Relaxed structures: BN

One point defect at a time was put into BN: N vacancy (site 1 of 2); N vacancy (site 2 of 2); B interstitial. The perfect cell has 36 atoms. Its lattice was held, and the atoms relaxed.

A neutral N vacancy (site 2 of 2) in BN (P-6m2), 36-atom cell, spin-polarized, relaxed in r2SCAN+rVV10 (VASP):
{"group": "R3m", "cell": {"a": 7.506, "c": 19.35}, "sites": [["B", "9b", 0.1048, 0.2096, 0.2778], ["B", "9b", 0.1107, 0.2214, 0.9444], ["B", "9b", 0.1108, 0.5554, 0.2778], ["B", "9b", 0.2221, 0.111, 0.1105], ["B", "9b", 0.2222, 0.4444, 0.4448], ["B", "9b", 0.2222, 0.4444, 0.1114], ["N", "3a", 0, 0, 0.6113], ["N", "3a", 0, 0, 0.9443], ["N", "9b", 0.111, 0.5555, 0.7766], ["N", "9b", 0.1111, 0.5555, 0.4444], ["N", "9b", 0.1111, 0.5555, 0.1122], ["N", "18c", 0.005, 0.337, 0.9445]]}

A neutral B interstitial in BN (P-6m2), 36-atom cell, spin-polarized, relaxed in r2SCAN+rVV10 (VASP):
37
Lattice="-3.753 6.5004 0 -3.753 -6.5004 0 0 4.3336 6.4499" pbc="T T T"
N -3.774 -5.073 0.116
N -2.522 -2.905 0.116
N -6.287 -0.711 0.095
N -3.78 -0.735 0.086
N -1.28 -0.734 0.059
B -5.039 -0.003 0.089
B -2.525 -0.015 0.067
N -5.031 1.432 0.056
N -2.529 1.431 0.086
B -6.274 2.149 0.101
B -3.793 2.156 0.089
N -3.803 3.591 0.095
B -5.03 4.321 0.088
B -3.78 6.487 0.088
N -5.01 -2.914 0.154
B -3.72 -2.156 0.162
B -1.269 2.09 0.162
N -2.506 -1.469 3.131
N -6.28 0.68 3.062
N -1.256 0.695 3.131
N -5.004 2.889 3.062
B -6.249 3.589 3.127
B -3.763 3.588 3.121
N -3.758 5.03 3.113
B -5.008 5.752 3.124
B -2.511 5.756 3.121
B -3.755 7.908 3.127
N -3.754 -3.639 3.194
N -5.008 -1.471 3.21
B -3.752 -0.739 3.169
N -3.739 0.686 3.158
B -2.511 1.41 3.169
N -2.506 2.863 3.21
B -1.254 3.585 3.227
B -5.018 1.425 3.466
B -5.274 1.572 5.138
B -2.583 8.686 6.419

A neutral B interstitial in BN (P-6m2), 36-atom cell, spin-polarized, relaxed in rev-vdW-DF2 (VASP):
37
Lattice="-3.7659 6.5228 0 -3.7659 -6.5228 0 0 4.3485 6.4785" pbc="T T T"
N -3.788 -5.089 0.119
N -2.533 -2.914 0.119
N -6.31 -0.712 0.091
N -3.794 -0.736 0.084
N -1.286 -0.735 0.06
B -5.059 -0.002 0.086
B -2.535 -0.014 0.065
N -5.05 1.438 0.058
N -2.54 1.437 0.084
B -6.298 2.158 0.103
B -3.807 2.165 0.086
N -3.819 3.604 0.091
B -5.049 4.336 0.089
B -3.794 6.51 0.089
N -5.025 -2.925 0.153
B -3.737 -2.164 0.161
B -1.275 2.102 0.161
N -6.298 0.68 3.076
N -5.018 2.897 3.076
B -6.268 3.6 3.142
B -3.772 3.599 3.132
N -3.768 5.046 3.124
B -5.022 5.77 3.143
B -2.517 5.773 3.132
B -3.766 7.934 3.142
N -3.764 -3.653 3.207
N -5.022 -1.478 3.223
N -2.512 -1.475 3.155
B -3.763 -0.745 3.194
N -3.751 0.688 3.195
N -1.258 0.696 3.155
B -2.516 1.415 3.194
N -2.511 2.871 3.223
B -1.255 3.595 3.24
B -5.037 1.43 3.473
B -5.307 1.586 5.157
B -2.593 8.716 6.417
